Relaxed structures: SnSSe

In SnSSe, every Sn atom was replaced by Ge or Zr. Each began in the structure of SnSSe, and the atoms and the lattice relaxed within its symmetry.

SnSSe (Imma), relaxed in PBE (VASP):
{"group": "Imma", "cell": {"a": 7.533, "b": 7.787, "c": 10.747}, "sites": [["S", "8h", 0, 0.0168, 0.7567], ["Se", "8i", 0.2442, 0.25, 0.4958], ["Sn", "4a", 0, 0, 0], ["Sn", "4d", 0.25, 0.25, 0.75]]}

ZrSSe (Imma), relaxed in PBE (VASP):
{"group": "Imma", "cell": {"a": 7.465, "b": 7.667, "c": 10.617}, "sites": [["S", "8h", 0, 0.0182, 0.7579], ["Se", "8i", 0.244, 0.25, 0.495], ["Zr", "4a", 0, 0, 0], ["Zr", "4d", 0.25, 0.25, 0.75]]}

ZrSSe (Imma), held on the lattice of SnSSe, relaxed in PBE (VASP):
{"group": "Imma", "cell": {"a": 7.533, "b": 7.787, "c": 10.747}, "sites": [["S", "8h", 0, 0.0223, 0.76], ["Se", "8i", 0.2477, 0.25, 0.4969], ["Zr", "4a", 0, 0, 0], ["Zr", "4d", 0.25, 0.25, 0.75]]}
